Relaxed structures: HfTiB4

A uniaxial stress strained HfTiB4 along [0001]. Positive strain is tensile. The atoms and the rest of the lattice relaxed, so that the only stress is the imposed one.

HfTiB4 (P6/mmm), relaxed in WC (Quantum ESPRESSO):
{"group": "P6/mmm", "cell": {"a": 3.074, "c": 6.658}, "sites": [["B", "4h", "1/3", "2/3", 0.2632], ["Hf", "1a", 0, 0, 0], ["Ti", "1b", 0, 0, 0.5]]}

HfTiB4 (P6/mmm), relaxed in LAK (VASP):
{"group": "P6/mmm", "cell": {"a": 3.096, "c": 6.757}, "sites": [["B", "4h", "1/3", "2/3", 0.2617], ["Hf", "1a", 0, 0, 0], ["Ti", "1b", 0, 0, 0.5]]}

HfTiB4 (P6/mmm), +1.2% uniaxial strain along [0001], relaxed in r2SCAN (VASP):
{"group": "P6/mmm", "cell": {"a": 3.077, "c": 6.789}, "sites": [["B", "4h", "1/3", "2/3", 0.2619], ["Hf", "1a", 0, 0, 0], ["Ti", "1b", 0, 0, 0.5]]}

HfTiB4 (P6/mmm), +1.2% uniaxial strain along [0001], relaxed in PBEsol (VASP):
{"group": "P6/mmm", "cell": {"a": 3.069, "c": 6.718}, "sites": [["B", "4h", "1/3", "2/3", 0.2627], ["Hf", "1a", 0, 0, 0], ["Ti", "1b", 0, 0, 0.5]]}

HfTiB4 (P6/mmm), +1.2% uniaxial strain along [0001], relaxed in WC (Quantum ESPRESSO):
{"group": "P6/mmm", "cell": {"a": 3.067, "c": 6.739}, "sites": [["B", "4h", "1/3", "2/3", 0.2631], ["Hf", "1a", 0, 0, 0], ["Ti", "1b", 0, 0, 0.5]]}

HfTiB4 (P6/mmm), +1.2% uniaxial strain along [0001], relaxed in LAK (VASP):
{"group": "P6/mmm", "cell": {"a": 3.09, "c": 6.839}, "sites": [["B", "4h", "1/3", "2/3", 0.2616], ["Hf", "1a", 0, 0, 0], ["Ti", "1b", 0, 0, 0.5]]}

HfTiB4 (P6/mmm), +2.4% uniaxial strain along [0001], relaxed in r2SCAN (VASP):
{"group": "P6/mmm", "cell": {"a": 3.072, "c": 6.87}, "sites": [["B", "4h", "1/3", "2/3", 0.2618], ["Hf", "1a", 0, 0, 0], ["Ti", "1b", 0, 0, 0.5]]}

HfTiB4 (P6/mmm), +2.4% uniaxial strain along [0001], relaxed in PBEsol (VASP):
{"group": "P6/mmm", "cell": {"a": 3.063, "c": 6.798}, "sites": [["B", "4h", "1/3", "2/3", 0.2626], ["Hf", "1a", 0, 0, 0], ["Ti", "1b", 0, 0, 0.5]]}

HfTiB4 (P6/mmm), +2.4% uniaxial strain along [0001], relaxed in WC (Quantum ESPRESSO):
{"group": "P6/mmm", "cell": {"a": 3.061, "c": 6.818}, "sites": [["B", "4h", "1/3", "2/3", 0.2631], ["Hf", "1a", 0, 0, 0], ["Ti", "1b", 0, 0, 0.5]]}

HfTiB4 (P6/mmm), +2.4% uniaxial strain along [0001], relaxed in LAK (VASP):
{"group": "P6/mmm", "cell": {"a": 3.085, "c": 6.92}, "sites": [["B", "4h", "1/3", "2/3", 0.2616], ["Hf", "1a", 0, 0, 0], ["Ti", "1b", 0, 0, 0.5]]}

HfTiB4 (P6/mmm), +3.6% uniaxial strain along [0001], relaxed in r2SCAN (VASP):
{"group": "P6/mmm", "cell": {"a": 3.066, "c": 6.95}, "sites": [["B", "4h", "1/3", "2/3", 0.2618], ["Hf", "1a", 0, 0, 0], ["Ti", "1b", 0, 0, 0.5]]}

HfTiB4 (P6/mmm), +3.6% uniaxial strain along [0001], relaxed in PBEsol (VASP):
{"group": "P6/mmm", "cell": {"a": 3.058, "c": 6.877}, "sites": [["B", "4h", "1/3", "2/3", 0.2626], ["Hf", "1a", 0, 0, 0], ["Ti", "1b", 0, 0, 0.5]]}

HfTiB4 (P6/mmm), +3.6% uniaxial strain along [0001], relaxed in WC (Quantum ESPRESSO):
{"group": "P6/mmm", "cell": {"a": 3.056, "c": 6.898}, "sites": [["B", "4h", "1/3", "2/3", 0.2631], ["Hf", "1a", 0, 0, 0], ["Ti", "1b", 0, 0, 0.5]]}

HfTiB4 (P6/mmm), +3.6% uniaxial strain along [0001], relaxed in LAK (VASP):
{"group": "P6/mmm", "cell": {"a": 3.079, "c": 7.001}, "sites": [["B", "4h", "1/3", "2/3", 0.2615], ["Hf", "1a", 0, 0, 0], ["Ti", "1b", 0, 0, 0.5]]}

HfTiB4 (P6/mmm), +3.6% uniaxial strain along [0001], other dimensions held, relaxed in r2SCAN (VASP):
{"group": "P6/mmm", "cell": {"a": 3.083, "c": 6.95}, "sites": [["B", "4h", "1/3", "2/3", 0.2616], ["Hf", "1a", 0, 0, 0], ["Ti", "1b", 0, 0, 0.5]]}

HfTiB4 (P6/mmm), +3.6% uniaxial strain along [0001], other dimensions held, relaxed in PBEsol (VASP):
{"group": "P6/mmm", "cell": {"a": 3.075, "c": 6.877}, "sites": [["B", "4h", "1/3", "2/3", 0.2624], ["Hf", "1a", 0, 0, 0], ["Ti", "1b", 0, 0, 0.5]]}

HfTiB4 (P6/mmm), +3.6% uniaxial strain along [0001], other dimensions held, relaxed in WC (Quantum ESPRESSO):
{"group": "P6/mmm", "cell": {"a": 3.074, "c": 6.898}, "sites": [["B", "4h", "1/3", "2/3", 0.2629], ["Hf", "1a", 0, 0, 0], ["Ti", "1b", 0, 0, 0.5]]}

HfTiB4 (P6/mmm), +3.6% uniaxial strain along [0001], other dimensions held, relaxed in LAK (VASP):
{"group": "P6/mmm", "cell": {"a": 3.096, "c": 7.001}, "sites": [["B", "4h", "1/3", "2/3", 0.2614], ["Hf", "1a", 0, 0, 0], ["Ti", "1b", 0, 0, 0.5]]}
